Relaxed structures: PbZnSeTe

In PbZnSeTe, every Zn atom was replaced by Mg or Cd. Each began in the structure of PbZnSeTe, and the atoms and the lattice relaxed within its symmetry.

PbZnSeTe (R3m), relaxed in rVV10:
{"group": "R3m", "cell": {"a": 4.344, "c": 24.322}, "sites": [["Pb", "3a", 0, 0, 0.1092], ["Se", "3a", 0, 0, 0.8343], ["Te", "3a", 0, 0, 0.6267], ["Zn", "3a", 0, 0, 0.9874]]}

PbMgSeTe (R3m), relaxed in rVV10:
{"group": "R3m", "cell": {"a": 4.428, "c": 23.653}, "sites": [["Mg", "3a", 0, 0, 0.9474], ["Pb", "3a", 0, 0, 0.1082], ["Se", "3a", 0, 0, 0.8385], ["Te", "3a", 0, 0, 0.6636]]}

PbCdSeTe (R3m), unstable to distortion according to a learned potential, relaxed in rVV10:
{"group": "R3m", "cell": {"a": 4.557, "c": 24.39}, "sites": [["Cd", "3a", 0, 0, 0.012], ["Pb", "3a", 0, 0, 0.885], ["Se", "3a", 0, 0, 0.1658], ["Te", "3a", 0, 0, 0.3796]]}

PbCdSeTe (R3m), held on the lattice of PbZnSeTe, relaxed in rVV10:
{"group": "R3m", "cell": {"a": 4.345, "c": 24.318}, "sites": [["Cd", "3a", 0, 0, 0.9924], ["Pb", "3a", 0, 0, 0.1138], ["Se", "3a", 0, 0, 0.8372], ["Te", "3a", 0, 0, 0.6143]]}
